Relaxed structures: NbTaCSi

In NbTaCSi at 10 GPa, every Nb atom was replaced by V or Hf. Each began in the structure of NbTaCSi, and the atoms and the lattice relaxed at 10 GPa within its symmetry.

VTaCSi (R3m), at 10 GPa, relaxed in r2SCAN (VASP):
{"group": "R3m", "cell": {"a": 2.967, "c": 19.27}, "sites": [["C", "3a", 0, 0, 0.2565], ["Si", "3a", 0, 0, 0.7452], ["Ta", "3a", 0, 0, 0.5222], ["V", "3a", 0, 0, 0.9761]]}

VTaCSi (R3m), at 10 GPa, relaxed in PBEsol (VASP):
{"group": "R3m", "cell": {"a": 2.954, "c": 19.159}, "sites": [["C", "3a", 0, 0, 0.7435], ["Si", "3a", 0, 0, 0.255], ["Ta", "3a", 0, 0, 0.4776], ["V", "3a", 0, 0, 0.0239]]}

HfTaCSi (R3m), at 10 GPa, relaxed in r2SCAN (VASP):
{"group": "R3m", "cell": {"a": 3.149, "c": 19.567}, "sites": [["C", "3a", 0, 0, 0.2476], ["Hf", "3a", 0, 0, 0.9793], ["Si", "3a", 0, 0, 0.7531], ["Ta", "3a", 0, 0, 0.52]]}

HfTaCSi (R3m), at 10 GPa, relaxed in PBEsol (VASP):
{"group": "R3m", "cell": {"a": 3.111, "c": 19.732}, "sites": [["C", "3a", 0, 0, 0.2477], ["Hf", "3a", 0, 0, 0.9791], ["Si", "3a", 0, 0, 0.7528], ["Ta", "3a", 0, 0, 0.5204]]}
